Relaxed structures: Ga6P5As

Films of Ga6P5As with (100) faces were cut to different thicknesses. Each has the bulk's composition, and bare surfaces. Indices refer to the conventional cell of the ordered crystal (C2). On the cubic axes of the simpler crystal in which P and As aren't told apart, (100) is of the type {110}. The in-plane lattice was held at the bulk's, and all atoms relaxed.

The (100) surface of Ga6P5As (C2), 5.9 Å film, relaxed in PBE (VASP):
12
Lattice="7.8451 0 0 0 5.5389 0 0 0 17.0164" pbc="T T F"
P 0.031 3.245 6.34
P 3.891 3.245 6.34
Ga 1.961 2.019 6.887
Ga 5.883 2.11 6.859
P 1.961 0.266 8.508
As 5.883 0.267 8.508
Ga 0.054 4.347 8.508
Ga 3.867 4.347 8.508
Ga 1.961 2.019 10.13
Ga 5.883 2.11 10.157
P 0.031 3.245 10.676
P 3.891 3.245 10.676

The (100) surface of Ga6P5As (C2), 11.8 Å film, relaxed in PBE (VASP):
24
Lattice="7.8451 0 0 0 5.5389 0 0 0 22.8961" pbc="T T F"
P 0.036 3.298 6.332
P 3.884 3.299 6.338
Ga 5.884 2.21 6.921
Ga 1.959 2.11 6.972
Ga 0.05 4.474 8.421
Ga 3.871 4.484 8.422
P 1.958 0.36 8.549
As 5.886 0.362 8.508
P 0.014 3.156 10.443
P 3.908 3.153 10.435
Ga 1.964 1.757 10.523
Ga 5.88 1.803 10.539
Ga 3.919 4.527 12.373
Ga 0.002 4.573 12.357
P 1.975 0.383 12.461
P 5.869 0.386 12.453
P 3.925 3.129 14.347
As 7.842 3.131 14.388
Ga 2.012 1.714 14.474
Ga 5.832 1.704 14.475
Ga 3.923 4.879 15.924
Ga 7.844 4.979 15.975
P 1.998 0.53 16.558
P 5.846 0.529 16.564

The (100) surface of Ga6P5As (C2), 17.6 Å film, relaxed in PBE (VASP):
36
Lattice="7.8451 0 0 0 5.5389 0 0 0 28.7757" pbc="T T F"
P 0.035 3.327 6.327
P 3.883 3.331 6.34
Ga 5.883 2.238 6.915
Ga 1.958 2.138 6.963
Ga 0.05 4.5 8.419
Ga 3.87 4.51 8.428
P 1.957 0.387 8.538
As 5.885 0.388 8.497
P 0.012 3.185 10.445
P 3.907 3.185 10.449
Ga 1.965 1.789 10.504
Ga 5.877 1.833 10.521
P 1.977 0.399 12.431
P 5.865 0.403 12.426
Ga 3.918 4.544 12.409
Ga 0.001 4.601 12.368
Ga 2.005 1.759 14.387
Ga 5.838 1.759 14.389
P 3.922 3.176 14.388
As 7.844 3.182 14.388
P 1.978 0.403 16.349
P 5.866 0.399 16.345
Ga 3.925 4.544 16.366
Ga 7.842 4.601 16.408
Ga 1.966 1.833 18.255
Ga 5.878 1.789 18.271
P 3.936 3.185 18.327
P 7.831 3.185 18.331
P 5.887 0.387 20.237
As 1.958 0.388 20.278
Ga 3.974 4.51 20.347
Ga 7.794 4.5 20.357
Ga 5.885 2.138 21.813
Ga 1.961 2.238 21.861
P 3.96 3.331 22.435
P 7.808 3.327 22.449
